Computed properties of Rb2SnPbAsBi (P3m1)

This crystal was modelled from Rb2Sn2SbBi (P3m1) by replacing Sb by As, then making a 1 + 1 superlattice of Sn and Pb (0001) planes (on the ordered crystal's own axes).

Structure relaxed by HSE06 in the program VASP. Relaxed separately: r2SCAN (VASP), the machine-learned potential PET-MAD-S 1.6 and LAK (VASP).

Computing times, on virtual CPUs of a shared AMD EPYC server
Method | k-points | One run
HSE06 (VASP) | 3×3×1 | 9.4 min on 1 CPU
r2SCAN (VASP) | 7×7×2 | 3.8 min on 1 CPU
LAK (VASP) | 7×7×2 | 4.5 min on 2 CPUs
HSE12s (VASP) | 4×4×1 | 3.6 min on 2 CPUs
PET-MAD-S 1.6 | n/a | under 1 s on 1 CPU
One run is the wall time to compute the 6-atom cell from scratch, at fixed geometry with those k-points, plus any analysis of its bands, orbitals and charges, which differs between methods. Semilocal runs correct the energies, forces and stresses of HSE06 (VASP) for a coarse k-mesh, and a single run's time leaves them out.

Spin-orbit coupling is left out of the properties listed below, though the crystal holds Bi and Pb. Optical values are for the mean permittivity over polarisations, from direct transitions, broadened by 0.1 eV or more, and lack excitons, local fields and phonons. They have a k-mesh of their own (12×12×4), which can leave them a few per cent off. For HSE06 they come from its own bands, often on a coarser mesh. The onset of absorption is not the band gap. In tests on known crystals, it was typically 23% too low in PBEsol and 8% too low in r2SCAN, but 9% too high with the hybrid HSE06. In tests on known crystals, the index and extinction at 193 nm were typically 0.1 off, and at times 0.6. A method whose gap is too narrow can find absorption in a crystal that is really transparent at that wavelength. The HSE06 k-mesh is coarse, which can put its gap about 0.1 eV off.

Property | HSE06 | r2SCAN | PET-MAD-S 1.6 | LAK
Band gap (eV) | 0.46 | 0.38 | n/a | 0.42
Formation energy (eV/atom) | −0.322 | −0.400 | −0.412 | −0.383
Volume per atom (Å³) | 38.51 | 38.40 | 38.24 | 40.66
Onset of strong absorption (10 per μm), in eV | 1.63 | 1.33 | n/a | 1.23
Reflectance at 589 nm (%) | 34.4 | 36.6 | n/a | 35.7
Refractive index at 589 nm | 3.47 | 3.62 | n/a | 3.49
Extinction coefficient at 193 nm | 1.67 | 1.28 | n/a | 1.30
Bulk modulus (GPa) | n/a | n/a | 21 | n/a
Harmonic-mean electron mass (m_e) | n/a | 0.296 | n/a | 0.322
Harmonic-mean hole mass (m_e) | n/a | 0.36 | n/a | 0.39
Shear modulus (GPa) | n/a | n/a | 13 | n/a

In HSE06 the gap is indirect.

At 0 K, PBEsol in the program VASP finds no imaginary vibration at the zone centre.

The crystal is trigonal (P3m1). Its primitive cell in POSCAR format:
Rb2SnPbAsBi
1.0
4.4618 0 0
-2.2309 3.864 0
0 0 13.404
Rb Pb Sn As Bi
2 1 1 1 1
Direct
0 0 0.0158
0.3333 0.6667 0.4922
0.6667 0.3333 0.282
0.6667 0.3333 0.7994
0.3333 0.6667 0.1879
0 0 0.6896